Computed properties of SrCa3Zn2 (P4mm)

The starting structure is a calculated one from the Open Quantum Materials Database.

Our DFT code relaxed the cell in r2SCAN, with our DFT code's soft PAW datasets, plane waves to 500 eV, Gaussian smearing of 0.1 eV. That geometry also served for the hybrid HSE06 (our DFT code). A copy was also relaxed with PBEsol (our DFT code) and the machine-learned potential PET-MAD-S 1.6.

Computing times, on virtual CPUs of a shared AMD EPYC server
Method | k-points | One run
r2SCAN (our DFT code) | 10×10×3 | 57 s on 1 CPU
r2SCAN (VASP) | 10×10×3 | not given
PBEsol (our DFT code) | 10×10×3 | 38 s on 1 CPU
r2SCAN (our DFT code, second run) | 10×10×3 | 31 s on 1 CPU
HSE06 (our DFT code) | 10×10×3 | 94 s on 6 CPUs
HISS (our DFT code) | 10×10×3 | 59 s on 6 CPUs
PET-MAD-S 1.6 | n/a | under 1 s on 1 CPU
One run is the wall time to compute the 6-atom cell from scratch, at fixed geometry with those k-points, plus any analysis of its bands, orbitals and charges, which differs between methods.

HSE06 tends to make a metal's bands too wide and its moments too large, so a GGA is often nearer to measurement. The density of states is a broadened average over interpolated bands, and can be 20% or more from the value at the Fermi level itself.

Tetragonal, P4mm (No. 99), with a = 3.770 Å, c = 13.510 Å
Ca 1a (0, 0, 0.2768), 1b (1/2, 1/2, 0.5001), 1b (1/2, 1/2, 0.7594)
Zn 1a (0, 0, 0.6300), 1b (1/2, 1/2, 0.1523)
Sr 1a (0, 0, 0.0050)

Property | Method and value
Formation energy (eV/atom) | r2SCAN gives −0.152, PBEsol gives −0.137, PET-MAD-S 1.6 gives −0.147
Volume per atom (Å³) | r2SCAN gives 31.99, PBEsol gives 30.47, PET-MAD-S 1.6 gives 31.99
Bulk modulus (GPa) | PBEsol gives 25, PET-MAD-S 1.6 gives 23
Density of states at E_F (states/eV per atom) | r2SCAN gives 0.78, HSE06 gives 0.69, PBEsol gives 0.78
Shear modulus (GPa) | PBEsol gives 16, PET-MAD-S 1.6 gives 17
Debye temperature from elasticity (K) | PBEsol gives 241, PET-MAD-S 1.6 gives 250
Highest phonon at Γ (cm⁻¹) | PBEsol gives 173, PET-MAD-S 1.6 gives 167

It has no band gap in r2SCAN. It has none in HSE06 or HISS either.

At 0 K, PBEsol finds no imaginary vibration at the zone centre.